Relaxed structures: SrNiSiN

In SrNiSiN, one N atom in 8 was replaced by C, O or As. All runs used one cell of 32 atoms, in which the atoms and the lattice relaxed.

SrNiSiN (P4/nmm), relaxed in PBEsol:
{"group": "P4/nmm", "origin": 2, "cell": {"a": 3.743, "c": 8.673}, "sites": [["N", "2c", 0.25, 0.25, 0.6506], ["Ni", "2a", 0.25, 0.75, 0], ["Si", "2c", 0.25, 0.25, 0.8459], ["Sr", "2c", 0.25, 0.25, 0.3529]]}

SrNiSiN (P4/nmm), relaxed in HSE06:
{"group": "P4/nmm", "origin": 2, "cell": {"a": 3.748, "c": 8.763}, "sites": [["N", "2c", 0.25, 0.25, 0.6539], ["Ni", "2a", 0.25, 0.75, 0], ["Si", "2c", 0.25, 0.25, 0.8456], ["Sr", "2c", 0.25, 0.25, 0.3545]]}

C substituting for N in SrNiSiN (P4/nmm), 1 in 8, relaxed in r2SCAN:
{"group": "I4mm", "cell": {"a": 7.567, "c": 17.497}, "sites": [["C", "2a", 0, 0, 0.3274], ["N", "2a", 0, 0, 0.8274], ["N", "4b", 0, 0.5, 0.3273], ["N", "8c", 0.2485, 0.2485, 0.6725], ["Ni", "8d", 0, 0.251, 0.9997], ["Ni", "8d", 0, 0.2526, 0.5016], ["Si", "2a", 0, 0, 0.4269], ["Si", "2a", 0, 0, 0.924], ["Si", "4b", 0, 0.5, 0.4236], ["Si", "8c", 0.249, 0.249, 0.0761], ["Sr", "2a", 0, 0, 0.1726], ["Sr", "2a", 0, 0, 0.6752], ["Sr", "4b", 0, 0.5, 0.177], ["Sr", "8c", 0.2484, 0.2484, 0.8229]]}

C substituting for N in SrNiSiN (P4/nmm), 1 in 8, relaxed in PBEsol:
{"group": "I4mm", "cell": {"a": 7.508, "c": 17.42}, "sites": [["C", "2a", 0, 0, 0.3257], ["N", "2a", 0, 0, 0.8261], ["N", "4b", 0, 0.5, 0.3261], ["N", "8c", 0.2485, 0.2485, 0.6738], ["Ni", "8d", 0, 0.2508, 0.9998], ["Ni", "8d", 0, 0.2522, 0.5015], ["Si", "2a", 0, 0, 0.4261], ["Si", "2a", 0, 0, 0.9235], ["Si", "4b", 0, 0.5, 0.4231], ["Si", "8c", 0.2491, 0.2491, 0.0767], ["Sr", "2a", 0, 0, 0.1725], ["Sr", "2a", 0, 0, 0.6754], ["Sr", "4b", 0, 0.5, 0.177], ["Sr", "8c", 0.2486, 0.2486, 0.8228]]}

C substituting for N in SrNiSiN (P4/nmm), 1 in 8, relaxed in HSE06:
{"group": "I4mm", "cell": {"a": 7.523, "c": 17.605}, "sites": [["C", "2a", 0, 0, 0.3279], ["N", "2a", 0, 0, 0.8273], ["N", "4b", 0, 0.5, 0.3277], ["N", "8c", 0.248, 0.248, 0.6717], ["Ni", "8d", 0, 0.2512, 0.9996], ["Ni", "8d", 0, 0.2519, 0.5019], ["Si", "2a", 0, 0, 0.426], ["Si", "2a", 0, 0, 0.923], ["Si", "4b", 0, 0.5, 0.423], ["Si", "8c", 0.2477, 0.2477, 0.0765], ["Sr", "2a", 0, 0, 0.1732], ["Sr", "2a", 0, 0, 0.6765], ["Sr", "4b", 0, 0.5, 0.1782], ["Sr", "8c", 0.2483, 0.2483, 0.8224]]}

O substituting for N in SrNiSiN (P4/nmm), 1 in 8, relaxed in r2SCAN:
{"group": "I4mm", "cell": {"a": 7.557, "c": 17.279}, "sites": [["N", "2a", 0, 0, 0.8261], ["N", "4b", 0, 0.5, 0.3254], ["N", "8c", 0.2486, 0.2486, 0.1743], ["Ni", "8d", 0, 0.2498, 0.0001], ["Ni", "8d", 0, 0.2504, 0.4989], ["O", "2a", 0, 0, 0.327], ["Si", "2a", 0, 0, 0.4259], ["Si", "2a", 0, 0, 0.9241], ["Si", "4b", 0, 0.5, 0.4234], ["Si", "8c", 0.249, 0.249, 0.5764], ["Sr", "2a", 0, 0, 0.1745], ["Sr", "2a", 0, 0, 0.6759], ["Sr", "4b", 0, 0.5, 0.1755], ["Sr", "8c", 0.2484, 0.2484, 0.8248]]}

O substituting for N in SrNiSiN (P4/nmm), 1 in 8, relaxed in PBEsol:
{"group": "I4mm", "cell": {"a": 7.5, "c": 17.209}, "sites": [["N", "2a", 0, 0, 0.8246], ["N", "4b", 0, 0.5, 0.3241], ["N", "8c", 0.2486, 0.2486, 0.1756], ["Ni", "8d", 0, 0.2498, 0.0001], ["Ni", "8d", 0, 0.2505, 0.499], ["O", "2a", 0, 0, 0.3259], ["Si", "2a", 0, 0, 0.4253], ["Si", "2a", 0, 0, 0.9234], ["Si", "4b", 0, 0.5, 0.4228], ["Si", "8c", 0.2492, 0.2492, 0.5769], ["Sr", "2a", 0, 0, 0.1748], ["Sr", "2a", 0, 0, 0.676], ["Sr", "4b", 0, 0.5, 0.1756], ["Sr", "8c", 0.2482, 0.2482, 0.8247]]}

O substituting for N in SrNiSiN (P4/nmm), 1 in 8, relaxed in HSE06:
{"group": "I4mm", "cell": {"a": 7.503, "c": 17.413}, "sites": [["N", "2a", 0, 0, 0.8263], ["N", "4b", 0, 0.5, 0.3258], ["N", "8c", 0.2488, 0.2488, 0.174], ["Ni", "8d", 0, 0.2497, 0.0002], ["Ni", "8d", 0, 0.25, 0.4989], ["O", "2a", 0, 0, 0.3273], ["Si", "2a", 0, 0, 0.4249], ["Si", "2a", 0, 0, 0.9231], ["Si", "4b", 0, 0.5, 0.4226], ["Si", "8c", 0.2488, 0.2488, 0.5773], ["Sr", "2a", 0, 0, 0.1747], ["Sr", "2a", 0, 0, 0.6769], ["Sr", "4b", 0, 0.5, 0.1764], ["Sr", "8c", 0.2484, 0.2484, 0.8239]]}

As substituting for N in SrNiSiN (P4/nmm), 1 in 8, relaxed in r2SCAN:
{"group": "I4mm", "cell": {"a": 7.77, "c": 17.293}, "sites": [["As", "2a", 0, 0, 0.3307], ["N", "2a", 0, 0, 0.8267], ["N", "4b", 0, 0.5, 0.3249], ["N", "8c", 0.2463, 0.2463, 0.6713], ["Ni", "8d", 0, 0.2526, 0.9981], ["Ni", "8d", 0, 0.2691, 0.5053], ["Si", "2a", 0, 0, 0.4605], ["Si", "2a", 0, 0, 0.9259], ["Si", "4b", 0, 0.5, 0.422], ["Si", "8c", 0.2445, 0.2445, 0.0737], ["Sr", "2a", 0, 0, 0.1619], ["Sr", "2a", 0, 0, 0.6671], ["Sr", "4b", 0, 0.5, 0.1753], ["Sr", "8c", 0.2354, 0.2354, 0.8222]]}

As substituting for N in SrNiSiN (P4/nmm), 1 in 8, relaxed in PBEsol:
{"group": "I4mm", "cell": {"a": 7.706, "c": 17.21}, "sites": [["As", "2a", 0, 0, 0.328], ["N", "2a", 0, 0, 0.8254], ["N", "4b", 0, 0.5, 0.3236], ["N", "8c", 0.2466, 0.2466, 0.6729], ["Ni", "8d", 0, 0.2524, 0.9981], ["Ni", "8d", 0, 0.2688, 0.5053], ["Si", "2a", 0, 0, 0.4582], ["Si", "2a", 0, 0, 0.9255], ["Si", "4b", 0, 0.5, 0.4215], ["Si", "8c", 0.245, 0.245, 0.0745], ["Sr", "2a", 0, 0, 0.1611], ["Sr", "2a", 0, 0, 0.6675], ["Sr", "4b", 0, 0.5, 0.1754], ["Sr", "8c", 0.2354, 0.2354, 0.8224]]}

As substituting for N in SrNiSiN (P4/nmm), 1 in 8, relaxed in HSE06:
{"group": "I4mm", "cell": {"a": 7.759, "c": 17.277}, "sites": [["As", "2a", 0, 0, 0.3392], ["N", "2a", 0, 0, 0.8246], ["N", "4b", 0, 0.5, 0.3246], ["N", "8c", 0.2467, 0.2467, 0.6708], ["Ni", "8d", 0, 0.2516, 0.9967], ["Ni", "8d", 0, 0.2723, 0.5064], ["Si", "2a", 0, 0, 0.4695], ["Si", "2a", 0, 0, 0.9234], ["Si", "4b", 0, 0.5, 0.421], ["Si", "8c", 0.2413, 0.2413, 0.0737], ["Sr", "2a", 0, 0, 0.1649], ["Sr", "2a", 0, 0, 0.6658], ["Sr", "4b", 0, 0.5, 0.1748], ["Sr", "8c", 0.2351, 0.2351, 0.8203]]}
